Relaxed structures: Ti3AlC

In Ti3AlC, one Ti atom in 24 was replaced by Sc or V. All runs used one cell of 40 atoms, in which the atoms and the lattice relaxed.

Ti3AlC (Pm-3m), relaxed in r2SCAN+D3(BJ):
{"group": "Pm-3m", "cell": {"a": 4.145}, "sites": [["Al", "1a", 0, 0, 0], ["C", "1b", 0.5, 0.5, 0.5], ["Ti", "3c", 0, 0.5, 0.5]]}

Ti3AlC (Pm-3m), relaxed in HISS:
{"group": "Pm-3m", "cell": {"a": 4.13}, "sites": [["Al", "1a", 0, 0, 0], ["C", "1b", 0.5, 0.5, 0.5], ["Ti", "3c", 0, 0.5, 0.5]]}

Sc substituting for Ti in Ti3AlC (Pm-3m), 1 in 24, relaxed in r2SCAN:
{"group": "P4/mmm", "cell": {"a": 8.341, "c": 8.396}, "sites": [["Al", "4j", 0.253, 0.253, 0], ["Al", "4k", 0.2505, 0.2505, 0.5], ["C", "2g", 0, 0, 0.2557], ["C", "2h", 0.5, 0.5, 0.2502], ["C", "4i", 0, 0.5, 0.2493], ["Sc", "1a", 0, 0, 0], ["Ti", "1b", 0, 0, 0.5], ["Ti", "1c", 0.5, 0.5, 0], ["Ti", "1d", 0.5, 0.5, 0.5], ["Ti", "2e", 0, 0.5, 0.5], ["Ti", "2f", 0, 0.5, 0], ["Ti", "8s", 0, 0.2505, 0.2525], ["Ti", "8t", 0.2504, 0.5, 0.2517]]}

Sc substituting for Ti in Ti3AlC (Pm-3m), 1 in 24, relaxed in PBEsol:
{"group": "P4/mmm", "cell": {"a": 8.288, "c": 8.341}, "sites": [["Al", "4j", 0.2529, 0.2529, 0], ["Al", "4k", 0.2506, 0.2506, 0.5], ["C", "2g", 0, 0, 0.2555], ["C", "2h", 0.5, 0.5, 0.2502], ["C", "4i", 0, 0.5, 0.2494], ["Sc", "1a", 0, 0, 0], ["Ti", "1b", 0, 0, 0.5], ["Ti", "1c", 0.5, 0.5, 0], ["Ti", "1d", 0.5, 0.5, 0.5], ["Ti", "2e", 0, 0.5, 0.5], ["Ti", "2f", 0, 0.5, 0], ["Ti", "8s", 0, 0.2505, 0.2527], ["Ti", "8t", 0.2503, 0.5, 0.2515]]}

Sc substituting for Ti in Ti3AlC (Pm-3m), 1 in 24, relaxed in r2SCAN+D3(BJ):
{"group": "P4/mmm", "cell": {"a": 8.298, "c": 8.352}, "sites": [["Al", "4j", 0.253, 0.253, 0], ["Al", "4k", 0.2504, 0.2504, 0.5], ["C", "2g", 0, 0, 0.2556], ["C", "2h", 0.5, 0.5, 0.2501], ["C", "4i", 0, 0.5, 0.2493], ["Sc", "1a", 0, 0, 0], ["Ti", "1b", 0, 0, 0.5], ["Ti", "1c", 0.5, 0.5, 0], ["Ti", "1d", 0.5, 0.5, 0.5], ["Ti", "2e", 0, 0.5, 0.5], ["Ti", "2f", 0, 0.5, 0], ["Ti", "8s", 0, 0.2505, 0.2523], ["Ti", "8t", 0.2503, 0.5, 0.2518]]}

Sc substituting for Ti in Ti3AlC (Pm-3m), 1 in 24, relaxed in HSE06:
{"group": "P4/mmm", "cell": {"a": 8.299, "c": 8.355}, "sites": [["Al", "4j", 0.2531, 0.2531, 0], ["Al", "4k", 0.2504, 0.2504, 0.5], ["C", "2g", 0, 0, 0.2556], ["C", "2h", 0.5, 0.5, 0.2502], ["C", "4i", 0, 0.5, 0.2492], ["Sc", "1a", 0, 0, 0], ["Ti", "1b", 0, 0, 0.5], ["Ti", "1c", 0.5, 0.5, 0], ["Ti", "1d", 0.5, 0.5, 0.5], ["Ti", "2e", 0, 0.5, 0.5], ["Ti", "2f", 0, 0.5, 0], ["Ti", "8s", 0, 0.2505, 0.2522], ["Ti", "8t", 0.2504, 0.5, 0.2521]]}

Sc substituting for Ti in Ti3AlC (Pm-3m), 1 in 24, relaxed in HISS:
{"group": "P4/mmm", "cell": {"a": 8.266, "c": 8.325}, "sites": [["Al", "4j", 0.2533, 0.2533, 0], ["Al", "4k", 0.2503, 0.2503, 0.5], ["C", "2g", 0, 0, 0.2558], ["C", "2h", 0.5, 0.5, 0.2503], ["C", "4i", 0, 0.5, 0.249], ["Sc", "1a", 0, 0, 0], ["Ti", "1b", 0, 0, 0.5], ["Ti", "1c", 0.5, 0.5, 0], ["Ti", "1d", 0.5, 0.5, 0.5], ["Ti", "2e", 0, 0.5, 0.5], ["Ti", "2f", 0, 0.5, 0], ["Ti", "8s", 0, 0.2505, 0.252], ["Ti", "8t", 0.2504, 0.5, 0.2523]]}

V substituting for Ti in Ti3AlC (Pm-3m), 1 in 24, relaxed in r2SCAN:
{"group": "P4/mmm", "cell": {"a": 8.333, "c": 8.286}, "sites": [["Al", "4j", 0.2486, 0.2486, 0], ["Al", "4k", 0.2495, 0.2495, 0.5], ["C", "2g", 0, 0, 0.247], ["C", "2h", 0.5, 0.5, 0.2496], ["C", "4i", 0, 0.5, 0.2506], ["Ti", "1b", 0, 0, 0.5], ["Ti", "1c", 0.5, 0.5, 0], ["Ti", "1d", 0.5, 0.5, 0.5], ["Ti", "2e", 0, 0.5, 0.5], ["Ti", "2f", 0, 0.5, 0], ["Ti", "8s", 0, 0.2495, 0.2468], ["Ti", "8t", 0.2497, 0.5, 0.2489], ["V", "1a", 0, 0, 0]]}

V substituting for Ti in Ti3AlC (Pm-3m), 1 in 24, relaxed in PBEsol:
{"group": "P4/mmm", "cell": {"a": 8.28, "c": 8.235}, "sites": [["Al", "4j", 0.2485, 0.2485, 0], ["Al", "4k", 0.2495, 0.2495, 0.5], ["C", "2g", 0, 0, 0.2466], ["C", "2h", 0.5, 0.5, 0.2497], ["C", "4i", 0, 0.5, 0.2505], ["Ti", "1b", 0, 0, 0.5], ["Ti", "1c", 0.5, 0.5, 0], ["Ti", "1d", 0.5, 0.5, 0.5], ["Ti", "2e", 0, 0.5, 0.5], ["Ti", "2f", 0, 0.5, 0], ["Ti", "8s", 0, 0.2496, 0.2471], ["Ti", "8t", 0.2497, 0.5, 0.2489], ["V", "1a", 0, 0, 0]]}

V substituting for Ti in Ti3AlC (Pm-3m), 1 in 24, relaxed in r2SCAN+D3(BJ):
{"group": "P4/mmm", "cell": {"a": 8.289, "c": 8.245}, "sites": [["Al", "4j", 0.2486, 0.2486, 0], ["Al", "4k", 0.2496, 0.2496, 0.5], ["C", "2g", 0, 0, 0.247], ["C", "2h", 0.5, 0.5, 0.2496], ["C", "4i", 0, 0.5, 0.2506], ["Ti", "1b", 0, 0, 0.5], ["Ti", "1c", 0.5, 0.5, 0], ["Ti", "1d", 0.5, 0.5, 0.5], ["Ti", "2e", 0, 0.5, 0.5], ["Ti", "2f", 0, 0.5, 0], ["Ti", "8s", 0, 0.2495, 0.247], ["Ti", "8t", 0.2497, 0.5, 0.2489], ["V", "1a", 0, 0, 0]]}

V substituting for Ti in Ti3AlC (Pm-3m), 1 in 24, relaxed in HSE06:
{"group": "P4/mmm", "cell": {"a": 8.289, "c": 8.246}, "sites": [["Al", "4j", 0.2488, 0.2488, 0], ["Al", "4k", 0.2496, 0.2496, 0.5], ["C", "2g", 0, 0, 0.2475], ["C", "2h", 0.5, 0.5, 0.2495], ["C", "4i", 0, 0.5, 0.2507], ["Ti", "1b", 0, 0, 0.5], ["Ti", "1c", 0.5, 0.5, 0], ["Ti", "1d", 0.5, 0.5, 0.5], ["Ti", "2e", 0, 0.5, 0.5], ["Ti", "2f", 0, 0.5, 0], ["Ti", "8s", 0, 0.2494, 0.2466], ["Ti", "8t", 0.2496, 0.5, 0.249], ["V", "1a", 0, 0, 0]]}

V substituting for Ti in Ti3AlC (Pm-3m), 1 in 24, relaxed in HISS:
{"group": "P4/mmm", "cell": {"a": 8.274, "c": 8.192}, "sites": [["Al", "4j", 0.2502, 0.2502, 0], ["Al", "4k", 0.2491, 0.2491, 0.5], ["C", "2g", 0, 0, 0.2465], ["C", "2h", 0.5, 0.5, 0.2497], ["C", "4i", 0, 0.5, 0.2508], ["Ti", "1b", 0, 0, 0.5], ["Ti", "1c", 0.5, 0.5, 0], ["Ti", "1d", 0.5, 0.5, 0.5], ["Ti", "2e", 0, 0.5, 0.5], ["Ti", "2f", 0, 0.5, 0], ["Ti", "8s", 0, 0.249, 0.2439], ["Ti", "8t", 0.2498, 0.5, 0.2491], ["V", "1a", 0, 0, 0]]}
